Tetragonal Ca2NiAgC from first principles

Ca2NiAgC was modelled from Y2NiAgC (P4/mmm) by replacing Y by Ca.

r2SCAN: meta-GGA DFT (our DFT code), gave the structure
PBEsol: plane-wave DFT (our DFT code), relaxed for itself

Computing times, on virtual CPUs of a shared AMD EPYC server
Method | k-points | One run
r2SCAN (our DFT code) | 7×7×10 | 30 s on 1 CPU
PBEsol (our DFT code) | 7×7×10 | 20 s on 1 CPU
r2SCAN+rVV10 (our DFT code) | 7×7×10 | 18 s on 1 CPU
HSE06 (our DFT code) | 6×6×8 | 74 s on 2 CPUs
PBEsol+DMFT (w2dynamics) | 12×8×8 | not given
One run is the wall time to compute the 5-atom cell from scratch, at fixed geometry with those k-points, plus any analysis of its bands, orbitals and charges, which differs between methods. DMFT's k-points and times are for primitive cells, which can have fewer atoms, and one run covers its bands and all the iterations of its loop.

The properties listed below are for a state with no moment on Ni. The formation energy's elemental references include diamond-cubic C. The plasma energy is the unscreened one, from the bands' slopes on the Fermi surface, which was sampled on a fine grid of its own, and not on the k-mesh. It is not the plasmon's energy, which is shifted by transitions between bands. Among metals that have been measured, Drude fits to optical data mostly come within 10% of such values for simple and noble metals. They are up to about 40% lower for transition metals and their compounds, and lower still for strongly correlated ones. The mean over directions is a root mean square, and can be far from the value in any one direction: here the values in the basal plane and along c differ by a factor of up to 2.7. The resistivity is only the part that phonons cause in a perfect, ordered crystal, by the Boltzmann equation with harmonic phonons and no thermal expansion. In tests, half of 74 compounds measured 1.1 to 2 times r2SCAN's value, or 1.2 to 2.1 times PBEsol's, in part from their defects. A quarter measured more, carbides often several times as much, and a few about a third less than was computed. The mean over directions is the inverse of the mean conductivity, and is near a polycrystal's value.

The crystal is tetragonal (P4/mmm). Its primitive cell in fractional coordinates:
a, b, c = 5.157, 5.157, 3.589 Å; α, β, γ = 90°, 90°, 90°
C 0 0 0.5
Ni 0 0 0
Ca 0 0.5 0.5
Ca 0.5 0 0.5
Ag 0.5 0.5 0

At 0 K, r2SCAN finds no imaginary vibration in a supercell of 80 atoms.

Method | Formation energy (eV/atom) | Volume per atom (Å³) | Resistivity from phonons at 300 K (mean over directions), in μΩ cm | Drude plasma energy (mean over directions), in eV
r2SCAN | −0.204 | 19.09 | 7.5 | 4.25
PBEsol | −0.153 | 18.60 | 7.8 | 4.16

It has no band gap in r2SCAN. It has none in HSE06 either. VdW-DF2 in the program VASP disagrees on the formation energy, giving −0.392 eV/atom. Dynamical mean-field theory (PBEsol+DMFT in w2dynamics; U = 8.5 eV and J = 0.93 eV on Ni d) describes the paramagnet at 600 K. Such results depend on U and J. The paramagnet is a Fermi liquid. It has a mass enhancement of 1.1 and no large unscreened d moment.